Relaxed structures: Sc2Si2O7

A uniaxial stress strained Sc2Si2O7 along [001]. Positive strain is tensile. The atoms and the rest of the lattice relaxed, so that the only stress is the imposed one.

Sc2Si2O7 (C2/m), relaxed in optB86b-vdW (VASP):
{"group": "C2/m", "cell": {"a": 6.528, "b": 8.517, "c": 4.712, "beta": 102.69}, "sites": [["O", "2c", 0, 0, 0.5], ["O", "4i", 0.1044, 0.5, 0.2782], ["O", "8j", 0.2369, 0.1588, 0.2134], ["Sc", "4g", 0, 0.3092, 0], ["Si", "4i", 0.2254, 0, 0.4084]]}

Sc2Si2O7 (C2/m), -0.5% uniaxial strain along [001], relaxed in r2SCAN (our DFT code):
{"group": "C2/m", "cell": {"a": 6.521, "b": 8.517, "c": 4.665, "beta": 102.76}, "sites": [["O", "2c", 0, 0, 0.5], ["O", "4i", 0.1061, 0.5, 0.2792], ["O", "8j", 0.2359, 0.1574, 0.2128], ["Sc", "4g", 0, 0.3097, 0], ["Si", "4i", 0.2237, 0, 0.4077]]}

Sc2Si2O7 (C2/m), -0.5% uniaxial strain along [001], relaxed in PBEsol (our DFT code):
{"group": "C2/m", "cell": {"a": 6.487, "b": 8.506, "c": 4.672, "beta": 102.63}, "sites": [["O", "2c", 0, 0, 0.5], ["O", "4i", 0.1032, 0.5, 0.2781], ["O", "8j", 0.2364, 0.1587, 0.2116], ["Sc", "4g", 0, 0.3095, 0], ["Si", "4i", 0.2258, 0, 0.407]]}

Sc2Si2O7 (C2/m), -0.5% uniaxial strain along [001], relaxed in optB86b-vdW (VASP):
{"group": "C2/m", "cell": {"a": 6.536, "b": 8.535, "c": 4.689, "beta": 102.66}, "sites": [["O", "2c", 0, 0, 0.5], ["O", "4i", 0.1044, 0.5, 0.2778], ["O", "8j", 0.2368, 0.1587, 0.2131], ["Sc", "4g", 0, 0.3092, 0], ["Si", "4i", 0.2251, 0, 0.4081]]}

Sc2Si2O7 (C2/m), +0.5% uniaxial strain along [001], relaxed in r2SCAN (our DFT code):
{"group": "C2/m", "cell": {"a": 6.506, "b": 8.482, "c": 4.712, "beta": 102.84}, "sites": [["O", "2c", 0, 0, 0.5], ["O", "4i", 0.1061, 0.5, 0.2799], ["O", "8j", 0.236, 0.1577, 0.2135], ["Sc", "4g", 0, 0.3097, 0], ["Si", "4i", 0.2242, 0, 0.4083]]}

Sc2Si2O7 (C2/m), +0.5% uniaxial strain along [001], relaxed in PBEsol (our DFT code):
{"group": "C2/m", "cell": {"a": 6.472, "b": 8.471, "c": 4.719, "beta": 102.7}, "sites": [["O", "2c", 0, 0, 0.5], ["O", "4i", 0.103, 0.5, 0.279], ["O", "8j", 0.2365, 0.1589, 0.2122], ["Sc", "4g", 0, 0.3096, 0], ["Si", "4i", 0.2264, 0, 0.4076]]}

Sc2Si2O7 (C2/m), +0.5% uniaxial strain along [001], relaxed in optB86b-vdW (VASP):
{"group": "C2/m", "cell": {"a": 6.52, "b": 8.5, "c": 4.736, "beta": 102.73}, "sites": [["O", "2c", 0, 0, 0.5], ["O", "4i", 0.1043, 0.5, 0.2786], ["O", "8j", 0.2369, 0.1589, 0.2137], ["Sc", "4g", 0, 0.3092, 0], ["Si", "4i", 0.2256, 0, 0.4087]]}

Sc2Si2O7 (C2/m), +1% uniaxial strain along [001], relaxed in r2SCAN (our DFT code):
{"group": "C2/m", "cell": {"a": 6.499, "b": 8.465, "c": 4.735, "beta": 102.87}, "sites": [["O", "2c", 0, 0, 0.5], ["O", "4i", 0.106, 0.5, 0.2803], ["O", "8j", 0.2361, 0.1578, 0.2138], ["Sc", "4g", 0, 0.3097, 0], ["Si", "4i", 0.2244, 0, 0.4086]]}

Sc2Si2O7 (C2/m), +1% uniaxial strain along [001], relaxed in PBEsol (our DFT code):
{"group": "C2/m", "cell": {"a": 6.464, "b": 8.454, "c": 4.742, "beta": 102.73}, "sites": [["O", "2c", 0, 0, 0.5], ["O", "4i", 0.103, 0.5, 0.2795], ["O", "8j", 0.2365, 0.1591, 0.2124], ["Sc", "4g", 0, 0.3096, 0], ["Si", "4i", 0.2266, 0, 0.4078]]}

Sc2Si2O7 (C2/m), +1% uniaxial strain along [001], relaxed in optB86b-vdW (VASP):
{"group": "C2/m", "cell": {"a": 6.513, "b": 8.483, "c": 4.759, "beta": 102.77}, "sites": [["O", "2c", 0, 0, 0.5], ["O", "4i", 0.1043, 0.5, 0.279], ["O", "8j", 0.237, 0.159, 0.214], ["Sc", "4g", 0, 0.3093, 0], ["Si", "4i", 0.2258, 0, 0.409]]}

Sc2Si2O7 (C2/m), +1% uniaxial strain along [001], relaxed in r2SCAN+D3(BJ)-ATM (our DFT code):
{"group": "C2/m", "cell": {"a": 6.488, "b": 8.441, "c": 4.727, "beta": 102.81}, "sites": [["O", "2c", 0, 0, 0.5], ["O", "4i", 0.1058, 0.5, 0.2799], ["O", "8j", 0.2365, 0.1581, 0.2143], ["Sc", "4g", 0, 0.3094, 0], ["Si", "4i", 0.2248, 0, 0.409]]}

Sc2Si2O7 (C2/m), +1% uniaxial strain along [001], other dimensions held, relaxed in r2SCAN (our DFT code):
{"group": "C2/m", "cell": {"a": 6.516, "b": 8.499, "c": 4.735, "beta": 102.92}, "sites": [["O", "2c", 0, 0, 0.5], ["O", "4i", 0.1064, 0.5, 0.2807], ["O", "8j", 0.2355, 0.1573, 0.2131], ["Sc", "4g", 0, 0.3101, 0], ["Si", "4i", 0.2238, 0, 0.4081]]}

Sc2Si2O7 (C2/m), +1% uniaxial strain along [001], other dimensions held, relaxed in PBEsol (our DFT code):
{"group": "C2/m", "cell": {"a": 6.482, "b": 8.488, "c": 4.742, "beta": 102.79}, "sites": [["O", "2c", 0, 0, 0.5], ["O", "4i", 0.1034, 0.5, 0.2798], ["O", "8j", 0.236, 0.1586, 0.2117], ["Sc", "4g", 0, 0.31, 0], ["Si", "4i", 0.2259, 0, 0.4073]]}

Sc2Si2O7 (C2/m), +1% uniaxial strain along [001], other dimensions held, relaxed in optB86b-vdW (VASP):
{"group": "C2/m", "cell": {"a": 6.531, "b": 8.517, "c": 4.759, "beta": 102.82}, "sites": [["O", "2c", 0, 0, 0.5], ["O", "4i", 0.1046, 0.5, 0.2793], ["O", "8j", 0.2364, 0.1586, 0.2132], ["Sc", "4g", 0, 0.3096, 0], ["Si", "4i", 0.2252, 0, 0.4084]]}
